Crystal record: Ba2SrY3Ag3Al3 (Imm2)

Ba2SrY3Ag3Al3 was derived from SrYAgIn (F-43m) by replacing 66.7% of the Sr by Ba in an ordered pattern, then replacing In by Al.

The geometry is from r2SCAN (500 eV cutoff) under symmetry constraints. Values from the hybrid HSE06, PBEsol and the machine-learned potential SevenNet-0 follow a separate relaxation.

Computing times, on virtual CPUs of a shared AMD EPYC server
Method | k-points | One run
r2SCAN | 6×6×6 | 2.9 min on 1 CPU
PBEsol | 6×6×6 | 2 min on 1 CPU
r2SCAN+SOC | 6×6×6 | 5.7 min on 4 CPUs
HSE06 | 6×6×6 | 75 s on 12 CPUs
HSE12 | 6×6×6 | 79 s on 12 CPUs
SevenNet-0 | n/a | under 1 s on 1 CPU
One run is the wall time to compute the 12-atom cell from scratch, at fixed geometry with those k-points, plus any analysis of its bands, orbitals and charges, which differs between methods.

HSE06 tends to make a metal's bands too wide and its moments too large, so a GGA is often nearer to measurement. The density of states is a broadened average over interpolated bands, and can be 20% or more from the value at the Fermi level itself.

The crystal is orthorhombic (Imm2). Its primitive cell in fractional coordinates:
a, b, c = 5.474, 7.559, 9.424 Å; α, β, γ = 113.64°, 106.88°, 90°
Ba 0.0043 0.0054 0.0086
Ba 0.329 0.3302 0.6581
Sr 0.6667 0.6649 0.3333
Y 0.3367 0.8379 0.6734
Y 0.6667 0.1634 0.3333
Y 0.9966 0.4979 0.9933
Ag 0.5049 0.7352 0.0097
Ag 0.8285 0.0587 0.6569
Ag 0.1667 0.4578 0.3333
Al 0.1667 0.8939 0.3333
Al 0.503 0.2638 0.006
Al 0.8303 0.5911 0.6606

Property | r2SCAN | HSE06 | PBEsol | SevenNet-0
Formation energy (eV/atom) | −0.142 | −0.149 | −0.127 | −0.145
Volume per atom (Å³) | 28.23 | 28.53 | 26.87 | 28.49
Density of states within 0.4 eV of E_F (states/eV per atom) | 0.66 | 0.59 | 0.74 | n/a

It has no band gap in r2SCAN. It has none in HSE06 or HSE12 either.

At 0 K, SevenNet-0 finds a vibration that is very soft or unstable.